Relaxed structures: BaSrW2O8

Films of BaSrW2O8 with (100) faces were cut to different thicknesses. Each has the bulk's composition, and bare surfaces. The in-plane lattice was held at the bulk's, and all atoms relaxed.

The (100) surface of BaSrW2O8 (I-4m2), 3.9 Å film, relaxed in HSE06:
12
Lattice="7.8828 0 0 0 7.0513 0 0 0 15.85" pbc="T T F"
O 3.941 6.075 6.568
O 0 6.316 6.578
W 3.941 0.13 7.925
O 2.514 1.228 7.925
O 5.368 1.228 7.925
Sr 0 1.448 7.925
Ba 3.941 3.74 7.925
O 1.383 4.048 7.925
O 6.5 4.048 7.925
W 0 5.184 7.925
O 3.941 6.075 9.282
O 0 6.316 9.272

The (100) surface of BaSrW2O8 (I-4m2), 3.9 Å film, relaxed in PBEsol:
12
Lattice="7.8419 0 0 0 6.9639 0 0 0 15.85" pbc="T T F"
O 3.921 5.951 6.561
O 0 6.284 6.571
W 3.921 0.105 7.925
O 2.489 1.212 7.925
O 5.353 1.212 7.925
Sr 0 1.478 7.925
Ba 3.921 3.663 7.925
O 1.384 3.991 7.925
O 6.458 3.991 7.925
W 0 5.144 7.925
O 3.921 5.951 9.289
O 0 6.284 9.279

The (100) surface of BaSrW2O8 (I-4m2), 3.9 Å film, relaxed in r2SCAN:
12
Lattice="7.871 0 0 0 7.0298 0 0 0 15.85" pbc="T T F"
O 3.936 6.029 6.56
O 0 6.324 6.572
W 3.936 0.108 7.925
O 2.504 1.214 7.925
O 5.367 1.214 7.925
Sr 0 1.491 7.925
Ba 3.936 3.697 7.925
O 1.381 4.037 7.925
O 6.49 4.037 7.925
W 0 5.19 7.925
O 3.936 6.029 9.29
O 0 6.324 9.278

The (100) surface of BaSrW2O8 (I-4m2), 7.8 Å film, relaxed in HSE06:
24
Lattice="7.8828 0 0 0 7.0513 0 0 0 19.7709" pbc="T T F"
O 0 6.469 6.533
O 3.941 5.989 6.697
O 1.382 4.134 7.702
O 6.501 4.134 7.702
W 0 5.257 7.791
W 3.941 0.05 8.031
O 2.522 1.132 7.95
O 5.361 1.132 7.95
Sr 0 1.658 7.964
Ba 3.941 3.585 7.977
O 0 6.271 9.262
O 3.941 6.022 9.461
O 0 2.497 10.31
O 3.941 2.746 10.509
W 0 3.576 11.74
Ba 0 0.059 11.794
O 1.42 4.657 11.821
O 6.463 4.657 11.821
Sr 3.941 5.184 11.807
W 3.941 1.731 11.98
O 2.559 0.608 12.069
O 5.324 0.608 12.069
O 0 2.463 13.074
O 3.941 2.944 13.238

The (100) surface of BaSrW2O8 (I-4m2), 7.8 Å film, relaxed in PBEsol:
24
Lattice="7.8419 0 0 0 6.9639 0 0 0 19.7709" pbc="T T F"
O 0 6.415 6.526
O 3.921 5.892 6.703
O 1.386 4.064 7.705
O 6.456 4.064 7.705
W 0 5.198 7.797
O 2.494 1.131 7.967
O 5.348 1.131 7.967
Sr 0 1.653 7.956
Ba 3.921 3.535 8.001
W 3.921 0.044 8.051
O 0 6.225 9.271
O 3.921 5.914 9.482
O 0 2.432 10.289
O 3.921 2.743 10.5
W 0 3.526 11.72
Ba 0 0.053 11.77
O 1.427 4.613 11.804
O 6.415 4.613 11.804
Sr 3.921 5.135 11.815
W 3.921 1.716 11.974
O 2.535 0.582 12.066
O 5.307 0.582 12.066
O 0 2.41 13.067
O 3.921 2.933 13.245

The (100) surface of BaSrW2O8 (I-4m2), 7.8 Å film, relaxed in r2SCAN:
24
Lattice="7.871 0 0 0 7.0298 0 0 0 19.7709" pbc="T T F"
O 0 6.459 6.521
O 3.936 5.97 6.704
O 1.383 4.112 7.698
O 6.488 4.112 7.698
W 0 5.246 7.789
Sr 0 1.666 7.945
O 2.508 1.13 7.973
O 5.363 1.13 7.973
Ba 3.936 3.569 7.985
W 3.936 0.047 8.053
O 0 6.266 9.263
O 3.936 5.985 9.483
O 0 2.47 10.288
O 3.936 2.751 10.507
W 0 3.562 11.718
Ba 0 0.054 11.785
O 1.428 4.645 11.798
O 6.443 4.645 11.798
Sr 3.936 5.181 11.826
W 3.936 1.731 11.982
O 2.552 0.598 12.073
O 5.319 0.598 12.073
O 0 2.456 13.067
O 3.936 2.944 13.25

The (100) surface of BaSrW2O8 (I-4m2), 11.8 Å film, relaxed in HSE06:
36
Lattice="7.8828 0 0 0 7.0513 0 0 0 23.6918" pbc="T T F"
O 0 6.461 6.547
O 3.941 6.015 6.655
O 1.379 4.117 7.72
O 6.504 4.117 7.72
W 0 5.244 7.801
O 2.521 1.155 7.932
O 5.362 1.155 7.932
Ba 3.941 3.617 7.909
W 3.941 0.073 7.996
Sr 0 1.635 8.019
O 0 6.251 9.274
O 3.941 6.05 9.422
O 0 2.397 10.43
O 3.941 2.908 10.459
O 2.551 0.708 11.846
O 5.332 0.708 11.846
W 3.941 1.803 11.846
W 0 3.471 11.846
O 1.413 4.54 11.846
O 6.469 4.54 11.846
Sr 3.941 5.307 11.846
Ba 0 6.978 11.846
O 3.941 2.908 13.233
O 0 2.397 13.262
O 3.941 6.05 14.27
O 0 6.251 14.418
W 3.941 0.073 15.696
Sr 0 1.635 15.673
O 2.521 1.155 15.76
O 5.362 1.155 15.76
Ba 3.941 3.617 15.783
W 0 5.244 15.891
O 1.379 4.117 15.972
O 6.504 4.117 15.972
O 3.941 6.015 17.037
O 0 6.461 17.145

The (100) surface of BaSrW2O8 (I-4m2), 11.8 Å film, relaxed in PBEsol:
36
Lattice="7.8419 0 0 0 6.9639 0 0 0 23.6918" pbc="T T F"
O 0 6.413 6.558
O 3.921 5.921 6.664
O 1.382 4.052 7.741
O 6.46 4.052 7.741
W 0 5.191 7.824
Ba 3.921 3.564 7.932
W 3.921 0.066 8.02
O 2.493 1.154 7.956
O 5.349 1.154 7.956
Sr 0 1.637 8.03
O 0 6.21 9.3
O 3.921 5.936 9.444
O 0 2.349 10.423
O 3.921 2.885 10.453
O 2.526 0.665 11.846
O 5.315 0.665 11.846
W 3.921 1.771 11.846
W 0 3.429 11.846
O 1.423 4.503 11.846
O 6.419 4.503 11.846
Sr 3.921 5.233 11.846
Ba 0 6.895 11.846
O 3.921 2.885 13.239
O 0 2.349 13.269
O 3.921 5.936 14.248
O 0 6.21 14.392
W 3.921 0.066 15.671
O 2.493 1.154 15.736
O 5.349 1.154 15.736
Sr 0 1.637 15.662
Ba 3.921 3.564 15.76
W 0 5.191 15.868
O 1.382 4.052 15.951
O 6.46 4.052 15.951
O 3.921 5.921 17.028
O 0 6.413 17.134

The (100) surface of BaSrW2O8 (I-4m2), 11.8 Å film, relaxed in r2SCAN:
36
Lattice="7.871 0 0 0 7.0298 0 0 0 23.6918" pbc="T T F"
O 0 6.453 6.545
O 3.936 5.999 6.654
O 1.38 4.1 7.731
O 6.491 4.1 7.731
W 0 5.237 7.811
Ba 3.936 3.596 7.907
W 3.936 0.066 8.014
O 2.508 1.151 7.955
O 5.363 1.151 7.955
Sr 0 1.65 8.018
O 0 6.255 9.283
O 3.936 6.002 9.434
O 0 2.389 10.423
O 3.936 2.903 10.454
O 2.543 0.689 11.846
O 5.328 0.689 11.846
W 3.936 1.792 11.846
W 0 3.465 11.846
O 1.423 4.535 11.846
O 6.449 4.535 11.846
Sr 3.936 5.281 11.846
Ba 0 6.963 11.846
O 3.936 2.903 13.238
O 0 2.389 13.269
O 3.936 6.002 14.258
O 0 6.255 14.409
W 3.936 0.066 15.678
O 2.508 1.151 15.737
O 5.363 1.151 15.737
Sr 0 1.65 15.674
Ba 3.936 3.596 15.785
W 0 5.237 15.881
O 1.38 4.1 15.961
O 6.491 4.1 15.961
O 3.936 5.999 17.038
O 0 6.453 17.147
